Tetragonal NaLiSc2Te4 from first principles

This crystal was derived from NaLiGa2Te4 (I-4) by replacing Ga by Sc.

Our DFT code relaxed the cell in HSE06, with our DFT code's soft PAW datasets, plane waves to 420 eV, Gaussian smearing of 0.02 eV. A copy was also relaxed with r2SCAN (our DFT code) and r2SCAN+D3(BJ) (our DFT code).

Computing times, on virtual CPUs of a shared AMD EPYC server
Method | k-points | One run
HSE06 (our DFT code) | 5×5×5 | 70 s on 6 CPUs
r2SCAN (our DFT code) | 5×5×5 | 68 s on 1 CPU
r2SCAN+D3(BJ) (our DFT code) | 5×5×5 | 45 s on 1 CPU
mBEEF (VASP) | 5×5×5 | not given
M06-HF (VASP) | 3×3×3 | not given
HSE06+BSE (VASP) | 5×5×5 | not given
One run is the wall time to compute the 8-atom cell from scratch, at fixed geometry with those k-points, plus any analysis of its bands, orbitals and charges, which differs between methods. The time of a method with +BSE in its name includes its semilocal bands and screening, but not the run whose gap it borrows.

Spin-orbit coupling is left out of the properties listed below, though the crystal holds Te.

Property | Method and value
Band gap (eV) | HSE06 gives 2.73, r2SCAN gives 2.21, r2SCAN+D3(BJ) gives 2.21
Formation energy (eV/atom) | HSE06 gives −1.190, r2SCAN gives −1.207, r2SCAN+D3(BJ) gives −1.179
Volume per atom (Å³) | HSE06 gives 36.36, r2SCAN gives 36.39, r2SCAN+D3(BJ) gives 35.48
Mean static permittivity | r2SCAN+D3(BJ) gives 7.6
Harmonic-mean electron mass (m_e) | r2SCAN gives 1.570, r2SCAN+D3(BJ) gives 1.588
Mean electronic permittivity | r2SCAN+D3(BJ) gives 5.13

In HSE06 the gap is indirect. M06-HF typically makes a semiconductor's gap 4.5 eV too wide. The hybrid M06-HF in the program VASP disagrees on the band gap, giving 7.52 eV. The machine-learned potential PET-OMAD-S+D3(BJ) has no result, as it relaxes the crystal to another structure. Excitons were added by the Bethe-Salpeter equation (HSE06+BSE, in VASP), on r2SCAN bands moved rigidly to the gap of HSE06. In tests, such excitons' binding energies lay 10 to 90% above those of published calculations. The ions are held still. In a polar crystal their screening weakens the real binding, at times severalfold if it is well under 1 eV. HSE06's gap is often 1 to 3 eV too narrow in a wide-gap crystal, and about 1 eV in a thin film, which puts the excitons too low by as much, and an index up to 15% too high. In HSE06+BSE, the lowest direct exciton's binding energy is 0.69 eV and the lowest bright exciton's energy is 2.28 eV. The binding energy counts from the smallest direct gap, and that exciton is bright.

At 0 K, HSE06 finds no imaginary vibration at the zone centre.

The crystal is tetragonal (I-4). Its primitive cell in POSCAR format:
NaLiSc2Te4
1.0
-3.4012 3.4012 6.2855
3.4012 -3.4012 6.2855
3.4012 3.4012 -6.2855
Li Na Sc Te
1 1 2 4
Direct
0.25 0.75 0.5
0 0 0
0.5 0.5 0
0.75 0.25 0.5
0.4064 0.8683 0.0077
0.1317 0.1393 0.5381
0.8607 0.3987 0.9923
0.6013 0.5936 0.4619